Relaxed structures: NaO2

The outermost plane of O on both faces of a (010) film of NaO2 was replaced by C, N or S. The film has 9 atoms in its cell. They relaxed, at the in-plane lattice that an earlier step gave it.

A (010) film of NaO2, about 8 Å thick, relaxed in PBEsol (GPAW):
9
Lattice="2.9056 0 0 0 4.579 0 0 0 19.4954" pbc="T T F"
O 1.453 2.818 6.459
Na 0 0.01 7.048
O 1.453 1.854 7.365
O 0 4.09 9.291
Na 1.453 2.289 9.748
O 0 0.489 10.204
O 1.453 2.725 12.13
Na 0 4.569 12.447
O 1.453 1.761 13.036

A (010) film of NaO2, about 8 Å thick, with C for the outermost O, relaxed in PBEsol (GPAW):
9
Lattice="2.9056 0 0 0 4.579 0 0 0 19.582" pbc="T T F"
O 1.453 1.386 6.501
C 1.453 2.528 6.806
Na 0 4.453 7.656
O 0 0.711 9.732
Na 1.453 2.289 9.791
O 0 3.867 9.85
Na 0 0.126 11.926
C 1.453 2.051 12.776
O 1.453 3.193 13.081

A (010) film of NaO2, about 8 Å thick, with N for the outermost O, relaxed in PBEsol (GPAW):
9
Lattice="2.9056 0 0 0 4.579 0 0 0 19.582" pbc="T T F"
N 1.453 2.871 6.514
Na 0 0.057 7.215
O 1.453 1.847 7.189
O 0 4.03 9.372
Na 1.453 2.289 9.791
O 0 0.549 10.21
O 1.453 2.732 12.393
Na 0 4.522 12.367
N 1.453 1.708 13.068

A (010) film of NaO2, about 8 Å thick, with S for the outermost O, relaxed in PBEsol (GPAW):
9
Lattice="2.9056 0 0 0 4.579 0 0 0 19.582" pbc="T T F"
S 1.453 2.633 5.961
Na 0 0.149 7.231
O 1.453 1.907 7.369
O 0 4.047 9.375
Na 1.453 2.289 9.791
O 0 0.532 10.207
O 1.453 2.672 12.213
Na 0 4.43 12.351
S 1.453 1.946 13.621
